DyLaCr10 (Immm)

The starting structure is that of LaCo5 (Imm2), with the La on one of its sites replaced by Dy, and Co replaced by Cr.

Method
VASP relaxed the atoms and the lattice in PBE, with PBE PAW potentials (Cr_pv, La, Dy_3), a 520 eV cutoff, Gaussian smearing of 0.1 eV and 6×6×6 k-points along the computed cell's own vectors. The spins are collinear and spin–orbit coupling is left out, so no moment has an orbital part. An atom's moment is the part within a sphere round it, so the atoms' moments needn't add up to the cell's. In a test, such moments on V to Ni lay typically 0.2 to 0.4 μB from measured ordered moments. In a test, a search of spin orders like the one below ended with antiparallel spins for three in four known antiferromagnets, and with parallel ones for seven in eight ferromagnets.

Computing times, on virtual CPUs of a shared server
Method | k-points | Work | Runs | Total CPU time
PBE (VASP) | 6×6×6 | 1 cell of 12 atoms, relaxed | 10 | 12 h
A total includes any relaxation, mostly from another method's geometry, and further runs for band edges, spin states, other properties or references, whose cells and meshes can differ.

The 4f electrons of Dy are frozen in the core, as in Dy³⁺, so no computed moment includes theirs. By Hund's rules the free ion has 10 μB, from spin and orbit together, and a crystal's field can lower that. The PBE formation energy is against the pure elements, each relaxed by the same method, and has no fitted corrections. In a test on known compounds, such values lay typically 0.05 eV per atom from measured enthalpies, and over 0.18 in one case of ten.

Structure
The crystal is orthorhombic (Immm). Its 12-atom cell in fractional coordinates:
a, b, c = 6.653, 6.653, 6.653 Å; α, β, γ = 113.8°, 86.94°, 130.53°
Cr 0.6422 0.9817 0.6606
Cr 0.3211 0.9817 0.3394
Cr 0.3066 0.4817 0.825
Cr 0.6567 0.4817 0.175
Cr 0.4817 0.7274 0.2457
Cr 0.4817 0.236 0.7543
Cr 0.9817 0.4817 0
Cr 0.4817 0.9817 0
Cr 0.4817 0.4817 0.5
Cr 0.9817 0.9817 0.5
La 0.9817 0.9817 0
Dy 0.9817 0.4817 0.5

Spin moments in μB, without the 4f electrons of Dy, in the same order of atoms:
PBE: −1.70 −1.70 −1.66 −1.66 2.14 2.14 2.10 2.10 2.10 2.10 0.01 −0.06

Results
Property | Method and value
Net spin moment of the 12-atom cell, without the 4f electrons of Dy | PBE gives 6.62 μB
Formation energy | PBE gives 0.367 eV/atom
Volume | PBE gives 16.28 Å³ per atom

In PBE the state given has antiparallel spins that don't cancel, and no gap or one of under 0.1 eV. Its spins started with sizes of 3 μB on Cr. The crystal was first relaxed from a start with parallel spins, and two other patterns of signs were then tried at that geometry. The first state is the one given. The nearest other had antiparallel spins that cancel, and lay 53 meV per atom of Cr above it. An order that wasn't tried may lie lower. The relaxation kept the symmetry of the atoms and their starting spins. Any distortions of under 0.02 Å were then averaged out. The crystal started in the space group Imm2 and ended in Immm.

As the formation energy is positive, the crystal is unstable against its elements in this method.